PtRhCo6 (Pmm2)

This crystal was modelled from IrRhCo6 (Pmm2; itself made from IrCo3 by substitution) by replacing Ir by Pt.

How was it computed?
PBEsol: plane-wave DFT (VASP), gave the structure
SevenNet-0: machine-learned potential, relaxed for itself
LAK: meta-GGA DFT (VASP), at the PBEsol geometry

Computing times, on virtual CPUs of a shared server
Method | k-points | One run
PBEsol (VASP) | 15×5×9 | 3.2 min on 8 CPUs
LAK (VASP) | 15×5×9 | 14 min on 8 CPUs
SevenNet-0 | n/a | under 1 s on 1 CPU
One run is the wall time to compute the 8-atom cell from scratch, at fixed geometry with those k-points, plus any analysis of its bands, orbitals and charges, which differs between methods.

The density of states is a broadened average over interpolated bands, and can be 20% or more from the value at the Fermi level itself. The spins were started parallel, and another order may lie lower.

Where are the atoms?
Orthorhombic, Pmm2 (No. 25), with a = 2.574 Å, b = 8.100 Å, c = 4.460 Å
Co 1a (0, 0, 0.000), 2g (0, 0.237, 0.335), 1c (1/2, 0, 0.500), 2h (1/2, 0.236, 0.831)
Rh 1d (1/2, 1/2, 0.500)
Pt 1b (0, 1/2, 0.000)

What does the calculation predict?
Formation energy (eV/atom): PBEsol gives 0.042, SevenNet-0 gives 0.014
Spin moment per atom (μB): PBEsol gives 1.37, LAK gives 1.51
Volume per atom (Å³): PBEsol gives 11.62, SevenNet-0 gives 12.12
Bulk modulus (GPa): SevenNet-0 gives 218
Density of states at E_F (states/eV per atom): PBEsol gives 0.92, LAK gives 0.67

It has no band gap in PBEsol, and the states at the Fermi level are mainly Co d.

What is known of its stability?
At 0 K, SevenNet-0 finds no imaginary vibration in a supercell of 64 atoms. In PBEsol it is unstable against its elements.